Relaxed structures: Zr4InC2Se

One point defect at a time was put into Zr4InC2Se: In-on-Se antisite; In vacancy. The perfect cell has 32 atoms. Its lattice was held, and the atoms relaxed.

Zr4InC2Se (P-6m2), relaxed in PBEsol:
{"group": "P-6m2", "cell": {"a": 3.383, "c": 13.689}, "sites": [["C", "2i", "2/3", "1/3", 0.2682], ["In", "1a", 0, 0, 0], ["Se", "1d", "1/3", "2/3", 0.5], ["Zr", "2g", 0, 0, 0.3586], ["Zr", "2h", "1/3", "2/3", 0.1807]]}

Zr4InC2Se (P-6m2), relaxed in r2SCAN+SOC:
{"group": "P-6m2", "cell": {"a": 3.421, "c": 13.781}, "sites": [["C", "2i", "2/3", "1/3", 0.2688], ["In", "1a", 0, 0, 0], ["Se", "1d", "1/3", "2/3", 0.5], ["Zr", "2g", 0, 0, 0.3579], ["Zr", "2h", "1/3", "2/3", 0.1808]]}

A neutral In-on-Se antisite in Zr4InC2Se (P-6m2), 32-atom cell, relaxed in r2SCAN:
{"group": "P-6m2", "cell": {"a": 6.843, "c": 13.784}, "sites": [["C", "2i", "2/3", "1/3", 0.2615], ["C", "6n", 0.1669, 0.3337, 0.2642], ["In", "1b", 0, 0, 0.5], ["In", "1c", "1/3", "2/3", 0], ["In", "3j", 0.329, 0.1645, 0], ["Se", "3k", 0.5005, 0.0011, 0.5], ["Zr", "2g", 0, 0, 0.1772], ["Zr", "2h", "1/3", "2/3", 0.3548], ["Zr", "6n", 0.0025, 0.5012, 0.1755], ["Zr", "6n", 0.3404, 0.1702, 0.3506]]}

A neutral In-on-Se antisite in Zr4InC2Se (P-6m2), 32-atom cell, relaxed in PBEsol:
{"group": "P-6m2", "cell": {"a": 6.767, "c": 13.689}, "sites": [["C", "2i", "2/3", "1/3", 0.2606], ["C", "6n", 0.1669, 0.3338, 0.2638], ["In", "1b", 0, 0, 0.5], ["In", "1c", "1/3", "2/3", 0], ["In", "3j", 0.3295, 0.1648, 0], ["Se", "3k", 0.5008, 0.0017, 0.5], ["Zr", "2g", 0, 0, 0.1771], ["Zr", "2h", "1/3", "2/3", 0.3555], ["Zr", "6n", 0.0027, 0.5013, 0.1753], ["Zr", "6n", 0.3409, 0.1705, 0.3509]]}

A neutral In-on-Se antisite in Zr4InC2Se (P-6m2), 32-atom cell, relaxed in r2SCAN+SOC:
{"group": "P-6m2", "cell": {"a": 6.843, "c": 13.781}, "sites": [["C", "2i", "2/3", "1/3", 0.2614], ["C", "6n", 0.1668, 0.3337, 0.2642], ["In", "1b", 0, 0, 0.5], ["In", "1c", "1/3", "2/3", 0], ["In", "3j", 0.329, 0.1645, 0], ["Se", "3k", 0.5005, 0.0011, 0.5], ["Zr", "2g", 0, 0, 0.1771], ["Zr", "2h", "1/3", "2/3", 0.3548], ["Zr", "6n", 0.0024, 0.5012, 0.1755], ["Zr", "6n", 0.3404, 0.1702, 0.3506]]}

A neutral In vacancy in Zr4InC2Se (P-6m2), 32-atom cell, relaxed in r2SCAN:
{"group": "P-6m2", "cell": {"a": 6.843, "c": 13.784}, "sites": [["C", "2g", 0, 0, 0.2673], ["C", "6n", 0.0008, 0.5004, 0.2672], ["In", "3j", 0.1652, 0.3304, 0], ["Se", "1d", "1/3", "2/3", 0.5], ["Se", "3k", 0.3338, 0.1669, 0.5], ["Zr", "2h", "1/3", "2/3", 0.1793], ["Zr", "2i", "2/3", "1/3", 0.3563], ["Zr", "6n", 0.1672, 0.3344, 0.3572], ["Zr", "6n", 0.329, 0.1645, 0.1802]]}

A neutral In vacancy in Zr4InC2Se (P-6m2), 32-atom cell, relaxed in PBEsol:
{"group": "P-6m2", "cell": {"a": 6.767, "c": 13.689}, "sites": [["C", "2h", "1/3", "2/3", 0.2667], ["C", "6n", 0.3337, 0.1668, 0.2665], ["In", "3j", 0.0008, 0.5004, 0], ["Se", "1f", "2/3", "1/3", 0.5], ["Se", "3k", 0.1666, 0.3331, 0.5], ["Zr", "2g", 0, 0, 0.3574], ["Zr", "2i", "2/3", "1/3", 0.1791], ["Zr", "6n", 0.1683, 0.3367, 0.1797], ["Zr", "6n", 0.5004, 0.0007, 0.3579]]}

A neutral In vacancy in Zr4InC2Se (P-6m2), 32-atom cell, relaxed in r2SCAN+SOC:
{"group": "P-6m2", "cell": {"a": 6.843, "c": 13.781}, "sites": [["C", "2h", "1/3", "2/3", 0.2672], ["C", "6n", 0.3341, 0.167, 0.2671], ["In", "3j", 0.0031, 0.5016, 0], ["Se", "1f", "2/3", "1/3", 0.5], ["Se", "3k", 0.1664, 0.3329, 0.5], ["Zr", "2g", 0, 0, 0.3562], ["Zr", "2i", "2/3", "1/3", 0.1792], ["Zr", "6n", 0.1688, 0.3377, 0.1801], ["Zr", "6n", 0.5005, 0.0011, 0.3572]]}
